Computed properties of Ir2Sn2SeS (Pc)

This crystal was derived from IrSnSe (P21/c) by making a 2 + 2 superlattice of Se and S (010) planes (on the ordered crystal's own axes).

Method
Structure relaxed by HSE06 in our DFT code. Relaxed separately: r2SCAN (our DFT code) and r2SCAN+SOC (our DFT code).

Computing times, on virtual CPUs of a shared AMD EPYC server
Method | k-points | One run
HSE06 (our DFT code) | 4×5×5 | 2.4 min on 6 CPUs
HSE06 (VASP) | 3×3×3 | not given
r2SCAN (our DFT code) | 4×5×5 | 2.4 min on 1 CPU
r2SCAN+SOC (our DFT code) | 4×5×5 | 94 s on 4 CPUs
mTASK (VASP) | 4×5×5 | not given
M08-HX (VASP) | 3×3×3 | not given
G0W0@r2SCAN (VASP) | 2×3×3 | not given
evGW@r2SCAN (VASP) | 2×2×2 | not given
One run is the wall time to compute the 12-atom cell from scratch, at fixed geometry with those k-points, plus any analysis of its bands, orbitals and charges, which differs between methods. Semilocal runs correct the energies, forces and stresses of HSE06 (VASP) for a coarse k-mesh, and a single run's time leaves them out.

The formation energy's elemental references include the S8 molecule.

Structure
The crystal is monoclinic, Pc (No. 7), with a = 6.311 Å, b = 6.266 Å, c = 6.335 Å, β = 112.3°. Its sites are S 2a (0.649, 0.120, 0.316); Se 2a (0.350, 0.621, 0.186); Sn 2a (0.853, 0.383, 0.124), 2a (0.142, 0.110, 0.879); Ir 2a (0.708, 0.233, 0.692), 2a (0.298, 0.255, 0.303).

Properties
Property | HSE06 | r2SCAN | r2SCAN+SOC
Band gap (eV) | 1.07 | 0.62 | 0.50
Formation energy (eV/atom) | −0.540 | −0.483 | −0.470
Volume per atom (Å³) | 19.31 | 19.64 | 19.65
Harmonic-mean electron mass (m_e) | 2.379 | 1.752 | 1.640
Harmonic-mean hole mass (m_e) | n/a | n/a | 0.27

In HSE06 the gap is indirect; the conduction edge is mainly Ir d. evGW@r2SCAN tends to overestimate gaps. The self-consistent evGW@r2SCAN in the program VASP gives a band gap of 1.16 eV. M08-HX typically makes a semiconductor's gap 2.1 eV too wide. The hybrid M08-HX in the program VASP disagrees on the band gap, giving 3.14 eV.

Stability
At 0 K, the machine-learned potential PET-OMat-S finds no imaginary vibration at the zone centre.